Relaxed structures: LaAgO2

Films of LaAgO2 with (11-20) faces were cut to different thicknesses. Each has the bulk's composition, and bare surfaces. The in-plane lattice was held at the bulk's, and all atoms relaxed.

The (11-20) surface of LaAgO2 (R-3m), 3.8 Å film, relaxed in PBE (Quantum ESPRESSO):
8
Lattice="6.5796 0.0021 0 -2.2447 6.2634 0 0 0 14.9183" pbc="T T F"
O 3.62 2.283 6.607
Ag -1.122 3.132 6.602
O 0.715 3.982 6.607
La 3.29 0.001 6.831
La 2.167 3.133 8.087
Ag 0 0 8.317
O 1.837 0.851 8.311
O 2.498 5.415 8.311

The (11-20) surface of LaAgO2 (R-3m), 5.8 Å film, relaxed in PBE (Quantum ESPRESSO):
12
Lattice="6.5796 0.0021 0 -2.2447 6.2634 0 0 0 16.8366" pbc="T T F"
La 3.29 0.001 6.607
O 3.624 2.226 6.69
Ag -1.122 3.132 6.748
O 0.711 4.04 6.69
Ag 0 0 8.418
O 1.943 0.622 8.418
La 2.167 3.133 8.418
O 2.392 5.644 8.418
O 3.624 2.226 10.147
Ag -1.122 3.132 10.088
O 0.711 4.04 10.147
La 3.29 0.001 10.229

The (11-20) surface of LaAgO2 (R-3m), 7.7 Å film, relaxed in PBE (Quantum ESPRESSO):
16
Lattice="6.5796 0.0021 0 -2.2447 6.2634 0 0 0 18.755" pbc="T T F"
La 3.29 0.001 6.691
O 3.626 2.255 6.669
Ag -1.122 3.132 6.713
O 0.709 4.01 6.669
La 2.167 3.133 8.278
O 1.941 0.673 8.414
O 2.394 5.593 8.414
Ag 0 0 8.481
O 3.517 2.461 10.341
Ag -1.122 3.132 10.274
O 0.818 3.804 10.341
La 3.29 0.001 10.477
Ag 0 0 12.042
O 1.831 0.879 12.086
La 2.167 3.133 12.064
O 2.504 5.387 12.086
